Computed properties of PtCo2NiSi4 (Pm)

This crystal was derived from PtPd2NiSi4 (Pm; itself made from PtSi by substitution) by replacing Pd by Co.

Method
VASP relaxed the cell in PBEsol, with PBE PAW potentials (Si, Co, Ni, Pt), a 450 eV cutoff, Gaussian smearing of 0.1 eV. A copy was also relaxed with the machine-learned potential PET-OMat-S.

Computing times, on virtual CPUs of a shared server
Method | k-points | One run
PBEsol (VASP) | 7×10×6 | 3.7 min on 1 CPU
PET-OMat-S | n/a | under 1 s on 1 CPU
One run is the wall time to compute the 8-atom cell from scratch, at fixed geometry with those k-points, plus any analysis of its bands, orbitals and charges, which differs between methods.

The density of states is a broadened average over interpolated bands, and can be 20% or more from the value at the Fermi level itself. The properties listed below are for a state with no moment on Co or Ni.

Structure
The crystal is monoclinic (Pm). Its primitive cell in JSON:
{"lattice_angstrom": [[0.0, 5.1898, -0.0034], [3.2904, 0.0, 0.0], [0.0, 0.0236, -5.8016]], "species": ["Si", "Si", "Si", "Si", "Ni", "Co", "Co", "Pt"], "fractional": [[0.6811, 0.0, 0.091], [0.335, 0.5, 0.9284], [0.1835, 0.0, 0.4129], [0.8062, 0.5, 0.5613], [0.4878, 0.5, 0.3063], [0.505, 0.0, 0.6936], [0.9957, 0.5, 0.1986], [0.0057, 0.0, 0.8079]]}

Properties
Method | Formation energy (eV/atom) | Volume per atom (Å³) | Bulk modulus (GPa) | Density of states at E_F (states/eV per atom)
PBEsol | −0.652 | 12.38 | n/a | 0.31
PET-OMat-S | −0.544 | 12.78 | 179 | n/a

It has no band gap in PBEsol.

Stability
At 0 K, PET-OMat-S finds no imaginary vibration in a supercell of 32 atoms.